Orthorhombic ScInN2 from first principles

The starting structure is that of ScN (Fm-3m), with 1/2 of the Sc replaced by In in one ordered arrangement.

We optimised the atoms and lattice with plane-wave PBE in Quantum ESPRESSO, keeping the symmetry. We then ran SCAN (VASP) and PBEsol (VASP) on the result. For comparison we relaxed it with the machine-learned potential PET-OMat-S.

Computing times, on virtual CPUs of a shared server
Method | k-points | One run
PBE (Quantum ESPRESSO) | 6×6×6 | 2.8 min on 8 CPUs
PBEsol (VASP) | 6×6×6 | not given
SCAN (VASP) | 6×6×6 | not given
PET-OMat-S | n/a | under 1 s on 1 CPU
One run is the wall time to compute the 12-atom cell from scratch, at fixed geometry with those k-points, plus any analysis of its bands, orbitals and charges, which differs between methods.

The crystal is orthorhombic (Amm2). Its primitive cell in extended XYZ format, in Å:
12
Lattice="-4.6098 0 0 0 2.3055 -6.9222 0 -2.3055 -6.9222" pbc="T T T"
N -2.305 0 -9.169
N 0 0 -2.258
N -2.305 0 -4.63
N 0 0 -7.015
N 0 0 -11.535
N -2.305 0 -13.824
Sc 0 0 -0.017
Sc -2.305 0 -6.949
Sc 0 0 -9.225
In -2.305 0 -11.526
In -2.305 0 -2.285
In 0 0 -4.633

Sc has 6 N at 2.21 to 2.33 Å; In has 6 N at 2.30 to 2.38 Å.

At 0 K, PET-OMat-S finds no imaginary vibration in a supercell of 24 atoms.

Property | Method and value
Band gap (eV) | PBE gives 0.85, SCAN gives 1.24, PBEsol gives 0.79
Formation energy (eV/atom) | PBE gives −0.758, PET-OMat-S gives −0.806
Volume per atom (Å³) | PBE gives 12.26, PET-OMat-S gives 12.31
Bulk modulus (GPa) | PET-OMat-S gives 178
Harmonic-mean electron mass (m_e) | PBEsol gives 0.356
Harmonic-mean hole mass (m_e) | PBEsol gives 0.66

In PBE the gap is indirect; the valence edge is mainly N p; the conduction edge is mainly Sc d.